Computed properties of Al4As2SbP (P3m1)

This crystal was built from Al2AsSb (R3m; itself made from AlAs by substitution) by making a 3 + 3 superlattice of Sb and P (0001) planes ({111} on the underlying cubic axes).

LDA: plane-wave DFT (VASP), gave the structure
SevenNet-l3i5: machine-learned potential, relaxed for itself

Computing times, on virtual CPUs of a shared server
Method | k-points | One run
LDA (VASP) | 6×6×1 | 3.1 min on 1 CPU
SevenNet-l3i5 | n/a | 1.2 s on 1 CPU
One run is the wall time to compute the 24-atom cell from scratch, at fixed geometry with those k-points, plus any analysis of its bands, orbitals and charges, which differs between methods.

The formation energy's elemental references include orthorhombic P.

The crystal is trigonal (P3m1). Its primitive cell in fractional coordinates:
a, b, c = 4.039, 4.039, 39.661 Å; α, β, γ = 90°, 90°, 60°
Al 0.3333 0.3333 0.8301
Al 0.3333 0.3333 0.3382
Al 0.6667 0.6667 0.1635
Al 0.6667 0.6667 0.6714
Al 0 0 0.9889
Al 0 0 0.5127
Al 0.6667 0.6667 0.9118
Al 0.6667 0.6667 0.4196
Al 0 0 0.2449
Al 0 0 0.7531
Al 0.3333 0.3333 0.0703
Al 0.3333 0.3333 0.5943
As 0.6667 0.6667 0.8501
As 0.6667 0.6667 0.358
As 0 0 0.1834
As 0 0 0.6914
As 0.3333 0.3333 0.0088
As 0.3333 0.3333 0.5326
P 0 0 0.9293
P 0.3333 0.3333 0.7706
P 0.6667 0.6667 0.6119
Sb 0 0 0.4463
Sb 0.3333 0.3333 0.2717
Sb 0.6667 0.6667 0.0971

Method | Band gap (eV) | Formation energy (eV/atom) | Volume per atom (Å³) | Bulk modulus (GPa)
LDA | 0.19 | −0.372 | 23.35 | n/a
SevenNet-l3i5 | n/a | −0.417 | 24.40 | 62

At 0 K, SevenNet-l3i5 finds no imaginary vibration at the zone centre.